CdZn2P2 (P-42m)

The starting structure is that of Zn3P2 (Pn-3m), with 1/3 of the Zn replaced by Cd in one ordered arrangement.

Method
Quantum ESPRESSO relaxed the cell in PBEsol, with GBRV 1.5 ultrasoft PBEsol pseudopotentials, cutoffs of 45 Ry for the orbitals and 360 Ry for the density, and Gaussian smearing of 0.02 eV. That geometry also served for mBJ (VASP). A copy was also relaxed with the machine-learned potential PET-OMat-S.

Computing times, on virtual CPUs of a shared server
Method | k-points | One run
PBEsol (Quantum ESPRESSO) | 5×5×5 | 3.4 min on 2 CPUs
mBJ (VASP) | 5×5×5 | not given
HSE06 (VASP) | 3×3×3 | not given
PET-OMat-S | n/a | under 1 s on 1 CPU
One run is the wall time to compute the 10-atom cell from scratch, at fixed geometry with those k-points, plus any analysis of its bands, orbitals and charges, which differs between methods.

A machine-learned potential finds that this structure, once disturbed, distorts and gains at least 146 meV per atom. The formation energy's elemental references include orthorhombic P.

Properties
Method | Band gap (eV) | Formation energy (eV/atom) | Volume per atom (Å³) | Highest TO phonon at Γ (cm⁻¹)
PBEsol | 0.00 | 0.087 | 19.44 | n/a
PET-OMat-S | n/a | 0.050 | 20.65 | 353
mBJ | 0.19 | n/a | n/a | n/a

It has no band gap in PBEsol.

Stability
At 0 K, local-orbital WC in the program SIESTA finds it unstable, with imaginary vibration at the zone centre (down to 87i cm⁻¹). In PBEsol it is unstable against its elements.

Structure
The crystal is tetragonal (P-42m). Its primitive cell in POSCAR format:
CdZn2P2
1.0
5.7514 0 0
0 5.7514 0
0 0 5.8769
P Zn Cd
4 4 2
Direct
0.2396 0.2396 0.7771
0.7604 0.7604 0.7771
0.7604 0.2396 0.2229
0.2396 0.7604 0.2229
0.5 0.5 0
0 0 0.5
0 0.5 0
0.5 0 0
0.5 0 0.5
0 0.5 0.5